Relaxed structures: CrVBi2

Biaxial strain was applied to CrVBi2 in the (0001) plane. Positive strain is tensile. The atoms and the rest of the lattice relaxed, so that the only stress is the imposed one.

CrVBi2 (P-3m1), -0.8% biaxial strain in the (0001) plane, spin-polarized, relaxed in PBEsol (VASP):
{"group": "P-3m1", "cell": {"a": 4.023, "c": 6.162}, "sites": [["Bi", "2d", "1/3", "2/3", 0.2456], ["Cr", "1a", 0, 0, 0], ["V", "1b", 0, 0, 0.5]]}

CrVBi2 (P-3m1), +0.8% biaxial strain in the (0001) plane, spin-polarized, relaxed in PBEsol (VASP):
{"group": "P-3m1", "cell": {"a": 4.088, "c": 6.053}, "sites": [["Bi", "2d", "1/3", "2/3", 0.246], ["Cr", "1a", 0, 0, 0], ["V", "1b", 0, 0, 0.5]]}

CrVBi2 (P-3m1), +1.6% biaxial strain in the (0001) plane, spin-polarized, relaxed in PBEsol (VASP):
{"group": "P-3m1", "cell": {"a": 4.121, "c": 5.995}, "sites": [["Bi", "2d", "1/3", "2/3", 0.2463], ["Cr", "1a", 0, 0, 0], ["V", "1b", 0, 0, 0.5]]}

CrVBi2 (P-3m1), +1.6% biaxial strain in the (0001) plane, other dimensions held, spin-polarized, relaxed in PBEsol (VASP):
{"group": "P-3m1", "cell": {"a": 4.121, "c": 6.108}, "sites": [["Bi", "2d", "1/3", "2/3", 0.2466], ["Cr", "1a", 0, 0, 0], ["V", "1b", 0, 0, 0.5]]}
